Relaxed structures: BaFe2Al9

One point defect at a time was put into BaFe2Al9: Al vacancy (2-fold site); Al-on-Fe antisite; C interstitial. The perfect cell has 24 atoms. Its lattice was held, and the atoms relaxed.

A neutral Al-on-Fe antisite in BaFe2Al9 (P6/mmm), 24-atom cell, relaxed in PBEsol:
{"group": "P-6m2", "cell": {"a": 7.941, "c": 7.79}, "sites": [["Al", "1e", "2/3", "1/3", 0], ["Al", "3j", 0.0137, 0.5068, 0], ["Al", "3k", 0.0024, 0.5012, 0.5], ["Al", "6n", 0.2168, 0.4336, 0.2505], ["Al", "6n", 0.4205, 0.2102, 0.2652], ["Ba", "1a", 0, 0, 0], ["Ba", "1b", 0, 0, 0.5], ["Fe", "1c", "1/3", "2/3", 0], ["Fe", "1d", "1/3", "2/3", 0.5], ["Fe", "1f", "2/3", "1/3", 0.5]]}

A neutral C interstitial in BaFe2Al9 (P6/mmm), 24-atom cell, relaxed in PBEsol:
25
Lattice="0 0 7.7895 7.9409 0 0 -3.9705 6.8771 0" pbc="T T T"
Fe -0.02 4.532 0.003
Fe 3.919 2.257 0.145
Al 2.584 1.09 1.947
Al 5.429 1.386 1.947
Al 0.059 2.941 1.947
C 2.516 3.065 1.947
Al 4.26 3.998 1.947
Al -1.334 5.29 1.947
Al 1.397 5.261 1.947
Fe 3.919 2.257 3.75
Al 1.944 3.399 3.946
Fe -0.02 4.532 3.892
Ba 3.957 6.821 3.949
Al 5.953 3.358 3.961
Al 0.012 6.823 3.961
Al 2.553 1.444 5.842
Al 5.315 1.452 5.842
Al -0.034 2.926 5.842
Al 3.941 3.847 5.842
Al -1.42 5.34 5.842
Al 1.364 5.347 5.842
Al 1.944 3.399 7.738
Al 5.953 3.358 7.724
Al 0.012 6.823 7.723
Ba 3.957 6.821 7.735
